Relaxed structures: La3Y

In La3Y, one Y atom in 6 was replaced by Ca, Sr or Lu. All runs used one cell of 24 atoms, in which the atoms and the lattice relaxed.

Ca substituting for Y in La3Y (P63/mmc), 1 in 6, relaxed in PBE (VASP):
{"group": "R32", "cell": {"a": 13.06, "c": 18.003}, "sites": [["Ca", "3a", 0, 0, 0], ["La", "9d", 0, 0.5031, 0], ["La", "9e", 0, 0.1624, 0.5], ["La", "18f", 0.0004, 0.1709, 0.8304], ["La", "18f", 0.0032, 0.5047, 0.3314], ["Y", "6c", 0, 0, 0.3309], ["Y", "9e", 0, 0.6634, 0.5]]}

Sr substituting for Y in La3Y (P63/mmc), 1 in 6, relaxed in PBE (VASP):
{"group": "R32", "cell": {"a": 13.101, "c": 18.056}, "sites": [["La", "9d", 0, 0.5048, 0], ["La", "9e", 0, 0.1621, 0.5], ["La", "18f", 0.0008, 0.1726, 0.8279], ["La", "18f", 0.0053, 0.5044, 0.3306], ["Sr", "3a", 0, 0, 0], ["Y", "6c", 0, 0, 0.3317], ["Y", "9e", 0, 0.6626, 0.5]]}

Lu substituting for Y in La3Y (P63/mmc), 1 in 6, relaxed in PBE (VASP):
{"group": "R32", "cell": {"a": 12.998, "c": 17.953}, "sites": [["La", "9d", 0, 0.1653, 0], ["La", "9e", 0, 0.501, 0.5], ["La", "18f", 0.0006, 0.1651, 0.6656], ["La", "18f", 0.0008, 0.5025, 0.1663], ["Lu", "3b", 0, 0, 0.5], ["Y", "6c", 0, 0, 0.1671], ["Y", "9d", 0, 0.6669, 0]]}
